Sr2Pt3Sn (R-3m)

This crystal was modelled from Sr2Rh3Sn (R-3m) by replacing Rh by Pt.

The geometry is from r2SCAN (our DFT code, 500 eV cutoff) under symmetry constraints. Values from the hybrid HSE06 (our DFT code) follow a separate relaxation.

Computing times, on virtual CPUs of a shared Intel Xeon server
Method | k-points | One run
r2SCAN (our DFT code) | 9×9×9 | 2 min on 1 CPU
r2SCAN+D3(BJ)-ATM+SOC (our DFT code) | 9×9×9 | 1.9 min on 8 CPUs
HSE06 (our DFT code) | 7×7×7 | 82 s on 6 CPUs
One run is the wall time to compute the 6-atom cell from scratch, at fixed geometry with those k-points, plus any analysis of its bands, orbitals and charges, which differs between methods.

The plasma energy is the unscreened one, from the bands' slopes on the Fermi surface, which was sampled on a fine grid of its own, and not on the k-mesh. It is not the plasmon's energy, which is shifted by transitions between bands. Among metals that have been measured, Drude fits to optical data mostly come within 10% of such values for simple and noble metals. They are up to about 40% lower for transition metals and their compounds, and lower still for strongly correlated ones. The mean over directions is a root mean square, and can be far from the value in any one direction: here the values in the basal plane and along c differ by a factor of up to 1.6. Spin-orbit coupling can matter with Pt: in tests on metals with 5d elements, it lowered the plasma energy by 5% typically and 17% at most. The resistivity is only the part that phonons cause in a perfect, ordered crystal, by the Boltzmann equation with harmonic phonons and no thermal expansion. In tests, half of 74 compounds measured 1.1 to 2 times r2SCAN's value, or 1.2 to 2.1 times PBEsol's, in part from their defects. A quarter measured more, carbides often several times as much, and a few about a third less than was computed. Spin-orbit coupling is left out, and can matter with Pt: in tests with Ta, W, Re, Ir and Pt, leaving it out put the resistivity 4 to 36% low. The mean over directions is the inverse of the mean conductivity, and is near a polycrystal's value. HSE06 tends to make a metal's bands too wide and its moments too large, so a GGA is often nearer to measurement.

data_Sr2Pt3Sn
_symmetry_space_group_name_H-M 'R-3m'
_symmetry_Int_Tables_number 166
_cell_length_a 5.803
_cell_length_b 5.803
_cell_length_c 13.215
_cell_angle_alpha 90
_cell_angle_beta 90
_cell_angle_gamma 120
loop_
_atom_site_label
_atom_site_fract_x
_atom_site_fract_y
_atom_site_fract_z
Sr1 0 0 0.3769
Pt1 0 0.5 0.5
Sn1 0 0 0

At 0 K, r2SCAN finds no imaginary vibration in a supercell of 48 atoms.

Property | Method and value
Formation energy (eV/atom) | r2SCAN gives −0.888, HSE06 gives −0.907
Volume per atom (Å³) | r2SCAN gives 21.41, HSE06 gives 21.42
Resistivity from phonons at 300 K (mean over directions), in μΩ cm | r2SCAN gives 20.2
Drude plasma energy (mean over directions), in eV | r2SCAN gives 5.13

It has no band gap in r2SCAN. It has none in HSE06 either. VdW-DF2 in the program VASP disagrees on the volume per atom, giving 24.08 Å³.